Relaxed structures: In3Sb

One point defect at a time was put into In3Sb: Sb-on-In antisite; Sb vacancy; O interstitial. The perfect cell has 32 atoms. Its lattice was held, and the atoms relaxed.

In3Sb (Pm-3m), relaxed in LDA (VASP):
{"group": "Pm-3m", "cell": {"a": 4.67}, "sites": [["In", "3c", 0, 0.5, 0.5], ["Sb", "1a", 0, 0, 0]]}

A neutral Sb-on-In antisite in In3Sb (Pm-3m), 32-atom cell, relaxed in LDA (VASP):
{"group": "P4/mmm", "cell": {"a": 9.34, "c": 9.34}, "sites": [["In", "1b", 0, 0, 0.5], ["In", "1c", 0.5, 0.5, 0], ["In", "1d", 0.5, 0.5, 0.5], ["In", "2e", 0, 0.5, 0.5], ["In", "2f", 0, 0.5, 0], ["In", "8s", 0, 0.2507, 0.2535], ["In", "8t", 0.2503, 0.5, 0.248], ["Sb", "1a", 0, 0, 0], ["Sb", "4j", 0.2458, 0.2458, 0], ["Sb", "4k", 0.2534, 0.2534, 0.5]]}

A neutral Sb vacancy in In3Sb (Pm-3m), 32-atom cell, relaxed in LDA (VASP):
{"group": "Pm-3m", "cell": {"a": 9.34}, "sites": [["In", "12i", 0, 0.2449, 0.2449], ["In", "12j", 0.2498, 0.2498, 0.5], ["Sb", "1b", 0.5, 0.5, 0.5], ["Sb", "3c", 0, 0.5, 0.5], ["Sb", "3d", 0, 0, 0.5]]}

A neutral O interstitial in In3Sb (Pm-3m), 32-atom cell, relaxed in LDA (VASP):
{"group": "Pm-3m", "cell": {"a": 9.34}, "sites": [["In", "6e", 0, 0, 0.2575], ["In", "6f", 0.2506, 0.5, 0.5], ["In", "12h", 0, 0.2533, 0.5], ["O", "1a", 0, 0, 0], ["Sb", "8g", 0.2449, 0.2449, 0.2449]]}
